Monoclinic TiNbI8 from first principles

This crystal was derived from TiI4 (C2/c) by replacing 50% of the Ti by Zr in an ordered pattern, then replacing Zr by Nb.

How was it computed?
Structure relaxed by PBE+D3(BJ) in the program VASP. Relaxed separately: the machine-learned potential MACE-MPA-0+D3(BJ).

Computing times, on virtual CPUs of a shared server
Method | k-points | One run
PBE+D3(BJ) (VASP) | 4×4×4 | not given
r2SCAN (Quantum ESPRESSO) | 4×4×4 | 58 min on 16 CPUs
HSE06 (VASP) | 2×2×2 | not given
MACE-MPA-0+D3(BJ) | n/a | under 1 s on 1 CPU
One run is the wall time to compute the 10-atom cell from scratch, at fixed geometry with those k-points, plus any analysis of its bands, orbitals and charges, which differs between methods.

PBE+D3(BJ) often misses the gap of magnetic compounds like this one. The formation energy's elemental references include the I2 molecule. The spins were started parallel, and another order may lie lower.

Where are the atoms?
{"space_group": "C2 (No. 5)", "abc_angstrom": [13.094, 8.026, 6.863], "angles": [90, 90.66, 90], "sites": [["Nb", "2b", 0, 0.3465, 0.5], ["Ti", "2a", 0, 0.657, 0], ["I", "4c", 0.3809, 0.1185, 0.3285], ["I", "4c", 0.1185, 0.3808, 0.1661], ["I", "4c", 0.1301, 0.1304, 0.6583], ["I", "4c", 0.1265, 0.8686, 0.1544]]}

Ti has 6 I at 2.59 to 2.93 Å; Nb has 6 I at 2.65 to 2.92 Å.

What does the calculation predict?
Method | Formation energy (eV/atom) | Spin moment per atom (μB) | Volume per atom (Å³) | Bulk modulus (GPa)
PBE+D3(BJ) | −0.900 | 0.10 | 36.06 | n/a
MACE-MPA-0+D3(BJ) | −0.968 | n/a | 36.64 | 13

It has no band gap in PBE+D3(BJ).

What is known of its stability?
At 0 K, MACE-MPA-0+D3(BJ) finds no imaginary vibration in a supercell of 80 atoms.